TiNiPd2 (P4/mmm)

TiNiPd2 was built from TiRh3 (Pm-3m) by replacing Rh by Ni, then replacing 66.7% of the Ni by Pd in an ordered pattern.

r2SCAN: meta-GGA DFT (our DFT code), gave the structure
HSE06: hybrid DFT (our DFT code), relaxed for itself
PBEsol: plane-wave DFT (our DFT code), relaxed for itself
PET-OMat-S: machine-learned potential, relaxed for itself

Computing times, on virtual CPUs of a shared Intel Xeon server
Method | k-points | One run
r2SCAN (our DFT code) | 11×11×11 | 97 s on 1 CPU
r2SCAN (VASP) | 11×11×11 | not given
PBEsol (our DFT code) | 11×11×11 | 1.7 min on 1 CPU
TM (VASP) | 11×11×11 | not given
r2SCAN+rVV10 (our DFT code) | 11×11×11 | 46 s on 1 CPU
HSE06 (our DFT code) | 9×9×9 | 86 s on 4 CPUs
PET-OMat-S | n/a | under 1 s on 1 CPU
One run is the wall time to compute the 4-atom cell from scratch, at fixed geometry with those k-points, plus any analysis of its bands, orbitals and charges, which differs between methods.

The properties listed below are for a state with no moment on Ni. The Fermi velocity is from interpolated bands, which at times puts it 10 to 20% too low. HSE06 tends to make a metal's bands too wide and its moments too large, so a GGA is often nearer to measurement. The density of states is a broadened average over interpolated bands, and can be 20% or more from the value at the Fermi level itself.

{"space_group": "P4/mmm (No. 123)", "abc_angstrom": [3.822, 3.822, 3.747], "angles": [90, 90, 90], "sites": [["Ti", "1a", 0, 0, 0], ["Pd", "2e", 0, 0.5, 0.5], ["Ni", "1c", 0.5, 0.5, 0]]}

At 0 K, r2SCAN finds no imaginary vibration at the zone centre.

Property | r2SCAN | HSE06 | PBEsol | PET-OMat-S
Formation energy (eV/atom) | −0.551 | −0.614 | −0.586 | −0.557
Volume per atom (Å³) | 13.68 | 13.61 | 13.45 | 14.00
Bulk modulus (GPa) | n/a | 201 | 209 | 181
Density of states at E_F (states/eV per atom) | 0.45 | 0.29 | 0.50 | n/a
Shear modulus (GPa) | n/a | 98 | 102 | 89
Debye temperature from elasticity (K) | n/a | 441 | 449 | 422
Highest phonon at Γ (cm⁻¹) | 230 | 232 | 234 | 220
Mean Fermi velocity (10⁵ m/s) | 2.3 | 3.1 | 2.1 | n/a

It has no band gap in r2SCAN. It has none in HSE06 either. The force field EAM disagrees on the shear modulus, giving 40 GPa.